Relaxed structures: ZrTa3C4

One point defect at a time was put into ZrTa3C4: Ta vacancy (site 1 of 2); Ta vacancy (site 2 of 2). The perfect cell has 32 atoms. Its lattice was held, and the atoms relaxed.

A neutral Ta vacancy (site 1 of 2) in ZrTa3C4 (R-3m), 32-atom cell, relaxed in r2SCAN (VASP):
{"group": "R3m", "cell": {"a": 6.392, "c": 31.382}, "sites": [["C", "3a", 0, 0, 0.1213], ["C", "3a", 0, 0, 0.3744], ["C", "3a", 0, 0, 0.6264], ["C", "3a", 0, 0, 0.878], ["C", "9b", 0.0011, 0.5006, 0.8785], ["C", "9b", 0.0131, 0.5066, 0.1225], ["C", "9b", 0.1677, 0.3354, 0.9593], ["C", "9b", 0.1711, 0.3423, 0.7059], ["Ta", "3a", 0, 0, 0.2521], ["Ta", "3a", 0, 0, 0.998], ["Ta", "9b", 0.1668, 0.3337, 0.5846], ["Ta", "9b", 0.1689, 0.3378, 0.0826], ["Ta", "9b", 0.1704, 0.3408, 0.3356], ["Zr", "3a", 0, 0, 0.5015], ["Zr", "9b", 0.0034, 0.5017, 0.4978]]}

A neutral Ta vacancy (site 1 of 2) in ZrTa3C4 (R-3m), 32-atom cell, relaxed in PBEsol (VASP):
{"group": "R3m", "cell": {"a": 6.351, "c": 31.202}, "sites": [["C", "3a", 0, 0, 0.1256], ["C", "3a", 0, 0, 0.3785], ["C", "3a", 0, 0, 0.6221], ["C", "3a", 0, 0, 0.8737], ["C", "9b", 0.0017, 0.5009, 0.874], ["C", "9b", 0.0072, 0.5036, 0.127], ["C", "9b", 0.1672, 0.3345, 0.9551], ["C", "9b", 0.1724, 0.3447, 0.711], ["Ta", "3a", 0, 0, 0.248], ["Ta", "3a", 0, 0, 0.5018], ["Ta", "9b", 0.0003, 0.5001, 0.2487], ["Ta", "9b", 0.0035, 0.5018, 0.7509], ["Ta", "9b", 0.0062, 0.5031, 0.4981], ["Zr", "3a", 0, 0, 0.9986], ["Zr", "9b", 0.1681, 0.3362, 0.3353]]}

A neutral Ta vacancy (site 2 of 2) in ZrTa3C4 (R-3m), 32-atom cell, relaxed in r2SCAN (VASP):
{"group": "R-3m", "cell": {"a": 6.392, "c": 31.382}, "sites": [["C", "6c", 0, 0, 0.121], ["C", "6c", 0, 0, 0.3738], ["C", "18h", 0.0007, 0.5003, 0.1216], ["C", "18h", 0.0084, 0.5042, 0.3749], ["Ta", "6c", 0, 0, 0.2492], ["Ta", "9e", 0, 0.5, 0], ["Ta", "18h", 0.0064, 0.5032, 0.7462], ["Zr", "3b", 0, 0, 0.5], ["Zr", "9d", 0, 0.5, 0.5]]}

A neutral Ta vacancy (site 2 of 2) in ZrTa3C4 (R-3m), 32-atom cell, relaxed in PBEsol (VASP):
{"group": "R-3m", "cell": {"a": 6.351, "c": 31.202}, "sites": [["C", "6c", 0, 0, 0.1213], ["C", "6c", 0, 0, 0.3738], ["C", "18h", 0.0007, 0.5003, 0.1217], ["C", "18h", 0.0067, 0.5034, 0.3746], ["Ta", "6c", 0, 0, 0.2494], ["Ta", "9e", 0, 0.5, 0], ["Ta", "18h", 0.0054, 0.5027, 0.7465], ["Zr", "3b", 0, 0, 0.5], ["Zr", "9d", 0, 0.5, 0.5]]}
